Hf2Zr4Ga3O3 (P1)

Hf2Zr4Ga3O3 was derived from Ti2GaN (R3m) by replacing N by O, then replacing Ti by Hf, then replacing 66.7% of the Hf by Zr in an ordered pattern.

r2SCAN: meta-GGA DFT, gave the structure
HSE06: hybrid DFT, relaxed for itself
PBEsol: plane-wave DFT, relaxed for itself

Computing times, on virtual CPUs of a shared AMD EPYC server
Method | k-points | One run
r2SCAN | 7×7×4 | 4.3 min on 1 CPU
PBEsol | 7×7×4 | 3 min on 1 CPU
r2SCAN (second run) | 7×7×4 | 1.7 min on 2 CPUs
HISS | 7×7×4 | 2.7 min on 8 CPUs
HSE06 | 7×7×4 | 2.5 min on 8 CPUs
One run is the wall time to compute the 12-atom cell from scratch, at fixed geometry with those k-points, plus any analysis of its bands, orbitals and charges, which differs between methods.

HSE06 tends to make a metal's bands too wide and its moments too large, so a GGA is often nearer to measurement. The density of states is a broadened average over interpolated bands, and can be 20% or more from the value at the Fermi level itself.

Property | r2SCAN | HSE06 | PBEsol
Formation energy (eV/atom) | −1.512 | −1.441 | −1.478
Volume per atom (Å³) | 15.69 | 15.66 | 15.39
Bulk modulus (GPa) | n/a | n/a | 153
Density of states within 0.4 eV of E_F (states/eV per atom) | 0.63 | 0.52 | 0.60
Shear modulus (GPa) | n/a | n/a | 49

It has no band gap in r2SCAN, and the states at the Fermi level are mainly Zr d and Hf d. It has none in HISS or HSE06 either. The machine-learned potential MACE-MPA-0 has no result, as it relaxes the crystal to another structure.

At 0 K, r2SCAN finds no imaginary vibration at the zone centre.

The crystal is triclinic (P1). Its primitive cell in POSCAR format:
Hf2Zr4Ga3O3
1.0
0.0007 5.436 0.0006
-4.7064 2.7173 -0.0001
-1.5682 0.9065 7.3609
O Zr Hf Ga
3 4 2 3
Direct
0.9958 0.6009 0.1713
0.3349 0.942 0.1713
0.6694 0.2859 0.1713
0.0001 0.0055 0.979
0.3341 0.3425 0.9727
0.3329 0.5424 0.3723
0.6669 0.8781 0.3671
0.6656 0.6753 0.977
0.0008 0.2104 0.3666
0.6765 0.1014 0.6735
0.9897 0.4406 0.6743
0.3334 0.7852 0.6735